Relaxed structures: In3GaSe3S

In In3GaSe3S, one Se atom in 12 (site 2 of 3) was replaced by As or Sb. All runs used one cell of 32 atoms, in which the atoms and the lattice relaxed.

In3GaSe3S (P3m1), relaxed in PBE+D3(BJ) (GPAW):
{"group": "P3m1", "cell": {"a": 3.921, "c": 16.276}, "sites": [["Ga", "1c", "2/3", "1/3", 0.0875], ["In", "1b", "1/3", "2/3", 0.4082], ["In", "1b", "1/3", "2/3", 0.5791], ["In", "1c", "2/3", "1/3", 0.9267], ["S", "1c", "2/3", "1/3", 0.3368], ["Se", "1a", 0, 0, 0.1562], ["Se", "1a", 0, 0, 0.8441], ["Se", "1c", "2/3", "1/3", 0.6613]]}

As substituting for Se (site 2 of 3) in In3GaSe3S (P3m1), 1 in 12, spin-polarized, relaxed in PBE+D3(BJ) (GPAW):
{"group": "P3m1", "cell": {"a": 7.885, "c": 15.982}, "sites": [["As", "1a", 0, 0, 0.164], ["Ga", "1b", "1/3", "2/3", 0.0889], ["Ga", "3d", 0.3192, 0.1596, 0.0924], ["In", "1b", "1/3", "2/3", 0.9251], ["In", "1c", "2/3", "1/3", 0.4052], ["In", "1c", "2/3", "1/3", 0.5798], ["In", "3d", 0.1667, 0.3333, 0.5796], ["In", "3d", 0.1669, 0.3338, 0.4053], ["In", "3d", 0.3336, 0.1668, 0.9277], ["S", "1b", "1/3", "2/3", 0.3336], ["S", "3d", 0.3329, 0.1664, 0.334], ["Se", "1a", 0, 0, 0.8439], ["Se", "1b", "1/3", "2/3", 0.6627], ["Se", "3d", 0.3331, 0.1665, 0.6627], ["Se", "3d", 0.5007, 0.0013, 0.8432], ["Se", "3d", 0.5007, 0.0013, 0.154]]}

Sb substituting for Se (site 2 of 3) in In3GaSe3S (P3m1), 1 in 12, spin-polarized, relaxed in PBE+D3(BJ) (GPAW):
{"group": "P3m1", "cell": {"a": 7.928, "c": 16.05}, "sites": [["Ga", "1b", "1/3", "2/3", 0.0871], ["Ga", "3d", 0.3318, 0.1659, 0.0899], ["In", "1b", "1/3", "2/3", 0.9237], ["In", "1c", "2/3", "1/3", 0.4068], ["In", "1c", "2/3", "1/3", 0.5809], ["In", "3d", 0.1668, 0.3336, 0.5804], ["In", "3d", 0.1673, 0.3345, 0.4068], ["In", "3d", 0.3361, 0.1681, 0.9259], ["S", "1b", "1/3", "2/3", 0.3352], ["S", "3d", 0.3326, 0.1663, 0.3364], ["Sb", "1a", 0, 0, 0.1694], ["Se", "1a", 0, 0, 0.8452], ["Se", "1b", "1/3", "2/3", 0.6623], ["Se", "3d", 0.3327, 0.1664, 0.6622], ["Se", "3d", 0.5, 0.0001, 0.8418], ["Se", "3d", 0.5005, 0.0009, 0.1532]]}
